CsKCrF6 (P63mc)

The starting structure is that of K2MnF6 (P63mc), with Mn replaced by Cr, and the K on one of its sites replaced by Cs.

VASP relaxed the atoms and the lattice in PBE+U, with PBE PAW potentials (F, K_sv, Cr_pv, Cs_sv), a 520 eV cutoff, Gaussian smearing of 0.05 eV, U = 3.7 eV on Cr d and 4×4×2 k-points along the computed cell's own vectors. r2SCAN was run once at that geometry, with no U, from the same starting spins. Its potential for Cr has the 3p shell in the core. The spins are collinear and spin–orbit coupling is left out, so no moment has an orbital part. An atom's moment is the part within a sphere round it, so the atoms' moments needn't add up to the cell's. In a test, such moments on V to Ni lay typically 0.2 to 0.4 μB from measured ordered moments. In a test, a search of spin orders like the one below ended with antiparallel spins for three in four known antiferromagnets, and with parallel ones for seven in eight ferromagnets.

Computing times, on virtual CPUs of a shared server
Method | k-points | Work | Runs | Total CPU time
PBE+U (VASP) | 4×4×2 | 1 cell of 18 atoms, relaxed | 3 | 40 min
r2SCAN (VASP) | 4×4×2 | 1 cell of 18 atoms, fixed geometry | 1 | 39 min
A total includes any relaxation, mostly from another method's geometry, and further runs for band edges, spin states, other properties or references, whose cells and meshes can differ.

The PBE+U formation energy is against the pure elements, each relaxed by the same method but with no U on Cr. It includes the fitted corrections of Wang et al. (2021) that the Materials Project uses: −0.462 eV for each F and −1.999 eV for each Cr. In a test on known compounds, such values lay typically 0.05 eV per atom from measured enthalpies, and over 0.18 in one case of ten. It doesn't show whether the crystal is stable against other compounds.

The crystal is hexagonal, P63mc (No. 186), with a = 6.134 Å, c = 10.258 Å. These and the sites are of the conventional cell, and the computed one has 18 atoms.

Element | Site | Position | Spin moment in PBE+U (μB) | Spin moment in r2SCAN (μB)
F | 6c | 0.0474, 0.5237, 0.1545 | 0.00 | 0.00
F | 6c | 0.1881, 0.3763, 0.3615 | 0.00 | 0.00
K | 2b | 2/3, 1/3, 0.3505 | 0.00 | 0.00
Cr | 2b | 1/3, 2/3, 0.2601 | 2.00 | 1.95
Cs | 2a | 0, 0, 0.0912 | 0.00 | 0.00

Property | Method and value
Net spin moment of the 18-atom cell | PBE+U gives 4.00 μB, r2SCAN gives 4.00 μB
Formation energy | PBE+U gives −2.980 eV/atom
Volume | PBE+U gives 18.57 Å³ per atom

In PBE+U the state given has parallel spins, and a gap at the computed k-points. Its spins started with sizes of 4 μB on Cr. The crystal was first relaxed from a start with parallel spins, and one other pattern of signs was then tried at that geometry. The first state is the one given. The other had antiparallel spins that cancel, and lay within 1 meV per atom of Cr of it, above or below. So small a difference leaves the true order open. The relaxation kept the symmetry of the atoms and their starting spins. Any distortions of under 0.02 Å were then averaged out.